Relaxed structures: CuBC4N4

In CuBC4N4, every C atom was replaced by Si or Ge. Each began in the structure of CuBC4N4, and the atoms and the lattice relaxed within its symmetry.

CuBC4N4 (P-43m), relaxed in PBEsol (GPAW):
{"group": "P-43m", "cell": {"a": 5.379}, "sites": [["B", "1b", 0.5, 0.5, 0.5], ["C", "4e", 0.3305, 0.3305, 0.3305], ["Cu", "1a", 0, 0, 0], ["N", "4e", 0.206, 0.206, 0.206]]}

CuBSi4N4 (P-43m), unstable to distortion according to a learned potential, relaxed in PBEsol (GPAW):
{"group": "P-43m", "cell": {"a": 6.274}, "sites": [["B", "1b", 0.5, 0.5, 0.5], ["Cu", "1a", 0, 0, 0], ["N", "4e", 0.1726, 0.1726, 0.1726], ["Si", "4e", 0.3175, 0.3175, 0.3175]]}

CuBSi4N4 (P-43m), unstable to distortion according to a learned potential, relaxed in r2SCAN (VASP):
{"group": "P-43m", "cell": {"a": 6.263}, "sites": [["B", "1b", 0.5, 0.5, 0.5], ["Cu", "1a", 0, 0, 0], ["N", "4e", 0.1734, 0.1734, 0.1734], ["Si", "4e", 0.3173, 0.3173, 0.3173]]}

CuBGe4N4 (P-43m), unstable to distortion according to a learned potential, relaxed in PBEsol (GPAW) (doubtful: two programs disagree under PBEsol):
{"group": "P-43m", "cell": {"a": 6.455}, "sites": [["B", "1b", 0.5, 0.5, 0.5], ["Cu", "1a", 0, 0, 0], ["Ge", "4e", 0.3168, 0.3168, 0.3168], ["N", "4e", 0.1679, 0.1679, 0.1679]]}

CuBGe4N4 (P-43m), unstable to distortion according to a learned potential, relaxed in r2SCAN (VASP) (doubtful: two programs disagree under PBEsol):
{"group": "P-43m", "cell": {"a": 6.422}, "sites": [["B", "1b", 0.5, 0.5, 0.5], ["Cu", "1a", 0, 0, 0], ["Ge", "4e", 0.3163, 0.3163, 0.3163], ["N", "4e", 0.1694, 0.1694, 0.1694]]}
